Relaxed structures from a DFT study of In2O3 (Ia-3) with Zr on 3.12% of the In sites (9.5×10²⁰ cm⁻³); periodic array of neutral dopants, site beside 6 O, at the undoped r2SCAN lattice

They can include metastable forms, forms that only their symmetry keeps from distorting, and reference structures, such as a clean host or a free molecule. Many lattices were held, and may come from another functional.

A doped cell (31 In, 48 O and 1 Zr atoms), relaxed in r2SCAN on the undoped crystal's lattice:
80
Lattice="10.1568 0 0 0 10.1568 0 0 0 10.1568" pbc="T T T"
Zr 0 0 0
In 5.078 0 0
In 2.551 2.893 0.013
In 0 5.078 0
In 5.078 5.078 0
In 2.556 7.948 0.002
O 8.755 8.851 0.898
O 3.67 1.346 0.97
O 6.508 3.746 0.973
O 1.417 6.451 0.975
O 9.259 1.402 1.306
O 0.97 3.67 1.346
O 6.045 6.513 1.335
O 4.086 8.74 1.344
O 6.451 0.975 1.417
O 3.74 4.116 1.43
O 8.812 6.07 1.417
O 1.306 9.259 1.402
In 5.083 2.549 2.203
In 10.155 7.6 2.209
In 2.203 5.083 2.549
In 7.275 5.088 2.542
In 2.893 0.013 2.551
In 7.948 0.002 2.556
In 0.013 2.551 2.893
In 5.069 7.614 2.882
O 8.822 4.111 3.644
O 6.411 9.184 3.649
O 1.346 0.97 3.67
O 4.116 1.43 3.74
O 6.052 3.658 3.737
O 3.737 6.052 3.658
O 0.973 6.508 3.746
O 9.182 8.74 3.705
O 8.74 1.344 4.086
O 1.43 3.74 4.116
O 6.498 6.419 4.104
O 3.644 8.822 4.111
In 0 0 5.078
In 5.078 0 5.078
In 2.549 2.203 5.083
In 7.614 2.882 5.069
In 0 5.078 5.078
In 5.078 5.078 5.078
In 2.542 7.275 5.088
In 7.608 7.953 5.073
O 6.513 1.335 6.045
O 8.727 6.416 6.041
O 3.658 3.737 6.052
O 1.417 8.812 6.07
O 9.184 3.649 6.411
O 4.104 6.498 6.419
O 6.041 8.727 6.416
O 3.746 0.973 6.508
O 0.975 1.417 6.451
O 6.419 4.104 6.498
O 1.335 6.045 6.513
O 8.811 9.187 6.486
In 5.088 2.542 7.275
In 10.144 7.605 7.264
In 2.882 5.069 7.614
In 7.953 5.073 7.608
In 7.264 10.144 7.605
In 2.209 10.155 7.6
In 0.002 2.556 7.948
In 5.073 7.608 7.953
O 1.344 4.086 8.74
O 6.416 6.041 8.727
O 3.705 9.182 8.74
O 8.851 0.898 8.755
O 6.07 1.417 8.812
O 4.111 3.644 8.822
O 9.187 6.486 8.811
O 0.898 8.755 8.851
O 8.74 3.705 9.182
O 3.649 6.411 9.184
O 6.486 8.811 9.187
O 1.402 1.306 9.259
In 7.605 7.264 10.144
In 7.6 2.209 10.155

A doped cell (31 In, 48 O and 1 Zr atoms), relaxed in r2SCAN on the undoped crystal's lattice:
80
Lattice="10.1568 0 0 0 10.1568 0 0 0 10.1568" pbc="T T T"
In 0.005 0.01 0.008
In 7.608 2.195 0
In 2.538 2.876 0.005
In 0.014 5.089 0.011
In 5.064 5.075 0.011
In 7.615 7.294 0.027
In 2.546 7.964 0.006
In 5.077 10.154 0.003
O 3.654 1.339 0.97
O 6.509 3.74 0.969
O 1.429 6.422 0.97
O 8.738 8.827 0.975
O 9.18 1.442 1.33
O 0.963 3.657 1.335
O 6.051 6.499 1.327
O 4.113 8.73 1.339
O 6.418 0.968 1.423
O 3.737 4.103 1.43
O 8.82 6.048 1.412
O 1.34 9.189 1.427
In 5.079 2.535 2.2
In 0.007 7.625 2.201
In 2.884 0 2.539
In 7.956 0 2.54
In 2.2 5.078 2.54
In 7.281 5.078 2.539
In 0.007 2.532 2.878
In 5.079 7.622 2.879
O 3.737 6.054 3.649
O 1.341 0.968 3.651
O 4.113 1.427 3.738
O 8.82 4.109 3.666
O 0.962 6.5 3.745
O 9.18 8.715 3.75
O 6.417 9.189 3.656
O 6.051 3.658 3.751
O 8.738 1.33 4.104
O 1.429 3.735 4.109
O 6.509 6.417 4.109
O 3.655 8.819 4.108
In 5.077 0.004 5.075
In 2.546 2.193 5.073
In 7.615 2.863 5.052
In 0.015 5.067 5.067
In 5.064 5.081 5.067
In 2.538 7.282 5.074
In 7.608 7.962 5.079
In 0.005 10.147 5.072
O 6.5 1.367 6.057
O 3.667 3.737 6.051
O 8.669 6.358 6.116
O 1.426 8.815 6.054
O 0.968 1.424 6.408
O 9.152 3.661 6.439
O 4.101 6.5 6.417
O 6.049 8.74 6.42
O 3.736 0.967 6.501
O 6.441 4.159 6.546
O 1.314 6.048 6.506
O 8.817 9.159 6.506
In 5.061 2.528 7.283
In 0.018 7.636 7.289
In 2.202 0 7.618
In 7.279 0 7.617
In 2.874 5.078 7.618
Zr 7.955 5.08 7.616
In 0.016 2.521 7.947
In 5.061 7.629 7.952
O 8.817 0.997 8.728
O 1.314 4.109 8.728
O 6.441 5.998 8.689
O 3.736 9.189 8.735
O 6.049 1.416 8.815
O 4.1 3.657 8.817
O 9.153 6.496 8.797
O 0.968 8.734 8.829
O 8.667 3.801 9.117
O 1.426 1.342 9.182
O 3.667 6.42 9.184
O 6.499 8.79 9.178
